Co5Pt (Cmmm)

This crystal was built from Fe5Ir (Cmmm) by replacing Ir by Pt, then replacing Fe by Co.

Our DFT code relaxed the cell in PBEsol, with our DFT code's soft PAW datasets, plane waves to 420 eV, Gaussian smearing of 0.1 eV. A copy was also relaxed with the hybrid HSE06 (our DFT code) and the machine-learned potential PET-OMat-S.

Computing times, on virtual CPUs of a shared AMD EPYC server
Method | k-points | One run
PBEsol (our DFT code) | 11×11×10 | 1.9 min on 1 CPU
r2SCAN (our DFT code) | 11×11×10 | 68 s on 2 CPUs
TM (VASP) | 11×11×10 | not given
HSE06 (our DFT code) | 9×9×8 | 47 s on 16 CPUs
PET-OMat-S | n/a | under 1 s on 1 CPU
PBEsol+DMFT (w2dynamics) | 10×10×10 | not given
One run is the wall time to compute the 6-atom cell from scratch, at fixed geometry with those k-points, plus any analysis of its bands, orbitals and charges, which differs between methods. DMFT's k-points and times are for primitive cells, which can have fewer atoms, and one run covers its bands and all the iterations of its loop.

The cell's proportions changed by 38% as it relaxed. HSE06 tends to make a metal's bands too wide and its moments too large, so a GGA is often nearer to measurement. The density of states is a broadened average over interpolated bands, and can be 20% or more from the value at the Fermi level itself. Bulk Co5Pt was computed with parallel spins. At its relaxed geometry under PBEsol, the lower of two antiparallel starts ends about 70 meV per magnetic atom higher, and no other order was tried.

data_Co5Pt
_symmetry_space_group_name_H-M 'Cmmm'
_symmetry_Int_Tables_number 65
_cell_length_a 3.575
_cell_length_b 10.597
_cell_length_c 3.577
_cell_angle_alpha 90
_cell_angle_beta 90
_cell_angle_gamma 90
loop_
_atom_site_label
_atom_site_fract_x
_atom_site_fract_y
_atom_site_fract_z
Co1 0 0 0
Co2 0 0.3276 0
Co3 0 0.1724 0.5
Pt1 0 0.5 0.5

Property | PBEsol | HSE06 | PET-OMat-S
Formation energy (eV/atom) | −0.016 | −0.301 | −0.030
Spin moment per atom (μB) | 1.44 | 1.71 | n/a
Volume per atom (Å³) | 11.29 | 12.58 | 11.75
Bulk modulus (GPa) | 244 | n/a | 154
Density of states at E_F (states/eV per atom) | 1.10 | 0.28 | n/a
Shear modulus (GPa) | 116 | n/a | 93

It has no band gap in PBEsol, and the states at the Fermi level are mainly Co d. It has none in HSE06 either. The force field EAM disagrees on the shear modulus, giving 55 GPa. Dynamical mean-field theory (PBEsol+DMFT in w2dynamics; U = 7.3 eV and J = 0.88 eV on Co d) describes the paramagnet at 600 K. Such results depend on U and J. The paramagnet is a Fermi liquid. It has a mass enhancement of 2.3 and unscreened d moments of up to 0.9 μB.

At 0 K, PBEsol finds no imaginary vibration at the zone centre, though HSE06 finds it unstable, with imaginary vibration at the zone centre (down to 405i cm⁻¹).